Orthorhombic Ba2Si3Ge from first principles

This crystal was built from BaGe2 (I41/amd) by replacing 75% of the Ge by Si in an ordered pattern, then rearranging the Si and Ge atoms into a pattern of space group C2221.

We optimised the atoms and lattice with plane-wave PBEsol in VASP, keeping the symmetry. For comparison we relaxed it with the machine-learned potential SevenNet-0.

Computing times, on virtual CPUs of a shared server
Method | k-points | One run
PBEsol (VASP) | 5×5×5 | 3 min on 2 CPUs
SevenNet-0 | n/a | under 1 s on 1 CPU
One run is the wall time to compute the 12-atom cell from scratch, at fixed geometry with those k-points, plus any analysis of its bands, orbitals and charges, which differs between methods.

The density of states is a broadened average over interpolated bands, and can be 20% or more from the value at the Fermi level itself. The k-mesh alone can make changes of about 3% in the density of states, so its trend here is hardly resolved.

Formation energy (eV/atom): PBEsol gives −0.423, SevenNet-0 gives −0.435
Volume per atom (Å³): PBEsol gives 25.55, SevenNet-0 gives 27.00
Density of states within 0.4 eV of E_F (states/eV per atom): PBEsol gives 0.34

It has no band gap in PBEsol.

At 0 K, SevenNet-0 finds it unstable against strain.

The crystal is orthorhombic (C2221). Its primitive cell in extended XYZ format, in Å:
12
Lattice="-4.641 0 -4.641 -4.6416 0 4.6416 2.3205 7.1151 2.3205" pbc="T T T"
Si -4.554 2.391 -2.294
Si -4.729 2.391 2.294
Si -4.641 5.869 0
Si 0.027 4.724 2.408
Si -4.668 4.724 2.233
Si -2.321 1.246 -2.321
Ge 0 5.957 0
Ge -2.321 1.159 2.321
Ba 0 0.015 0
Ba -2.321 7.1 2.321
Ba -2.287 3.558 0.034
Ba -2.355 3.558 4.607